Tetragonal ScNb2Al from first principles

The starting structure is a calculated one from the Alexandria database (agm001248722).

r2SCAN: meta-GGA DFT (our DFT code), gave the structure
HSE06: hybrid DFT (our DFT code), relaxed for itself

Computing times, on virtual CPUs of a shared AMD EPYC server
Method | k-points | One run
r2SCAN (our DFT code) | 9×9×8 | 17 s on 1 CPU
r2SCAN (VASP) | 9×9×8 | not given
LAK (VASP) | 9×9×8 | not given
HSE06 (our DFT code) | 7×7×7 | 32 s on 2 CPUs
HISS (our DFT code) | 7×7×7 | 32 s on 2 CPUs
RPA@r2SCAN (VASP) | n/a | not given
PBEsol+DMFT (w2dynamics) | 12×12×10 | not given
One run is the wall time to compute the 4-atom cell from scratch, at fixed geometry with those k-points, plus any analysis of its bands, orbitals and charges, which differs between methods. The RPA's time for a cell covers about twenty starts of its program, on the primitive cell and several k-meshes, which count as one run. DMFT's k-points and times are for primitive cells, which can have fewer atoms, and one run covers its bands and all the iterations of its loop.

The plasma energy is the unscreened one, from the bands' slopes on the Fermi surface, which was sampled on a fine grid of its own, and not on the k-mesh. It is not the plasmon's energy, which is shifted by transitions between bands. Among metals that have been measured, Drude fits to optical data mostly come within 10% of such values for simple and noble metals. They are up to about 40% lower for transition metals and their compounds, and lower still for strongly correlated ones. The mean over directions is a root mean square. The product ρλ of resistivity and mean free path follows from the Fermi surface alone, which was sampled on a fine grid of its own, and not on the k-mesh. It assumes one mean free path λ for all electrons, and gives neither ρ nor λ by itself. The smaller it is, the less resistivity a thin film's or wire's surfaces add. As a guide to real films it is rough: among metals that have been measured, fits to resistivity against thickness match it for some, and are larger for most, at times tenfold. The mean over directions is a harmonic one. HSE06 tends to make a metal's bands too wide and its moments too large, so a GGA is often nearer to measurement.

The crystal is tetragonal (P4/mmm). Its primitive cell in JSON:
{"lattice_angstrom": [[4.0112, 0.0, 0.0], [0.0, 4.0112, 0.0], [0.0, 0.0, 4.5765]], "species": ["Al", "Sc", "Nb", "Nb"], "fractional": [[0.5, 0.5, 0.0], [0.0, 0.0, 0.0], [0.0, 0.5, 0.5], [0.5, 0.0, 0.5]]}

Property | Method and value
Formation energy (eV/atom) | r2SCAN gives −0.174, HSE06 gives −0.167
Volume per atom (Å³) | r2SCAN gives 18.41, HSE06 gives 18.32
Drude plasma energy (mean over directions), in eV | r2SCAN gives 3.53
Resistivity times mean free path, ρλ (mean over directions), in 10⁻¹⁶ Ω m² | r2SCAN gives 16.6

It has no band gap in r2SCAN, and the states at the Fermi level are mainly Nb d and Sc d. It has none in HSE06 or HISS either. Dynamical mean-field theory (PBEsol+DMFT in w2dynamics; U = 3 eV and J = 0.48 eV on Nb d) describes the paramagnet at 600 K. Such results depend on U and J. The paramagnet is a Fermi liquid. It has a mass enhancement of 1.1 and no large unscreened d moment.

At 0 K, r2SCAN finds no imaginary vibration at the zone centre, though PBEsol in our DFT code finds an imaginary vibration in a supercell of 864 atoms, which may only come from too few k-points. The RPA's numerical error is about 5 meV per atom in a crystal with a clear gap and 15 in one without, or at times three times that, so it doesn't resolve smaller differences. In RPA@r2SCAN (VASP), at the r2SCAN geometry, this crystal's formation energy from the elements is −0.152 eV/atom.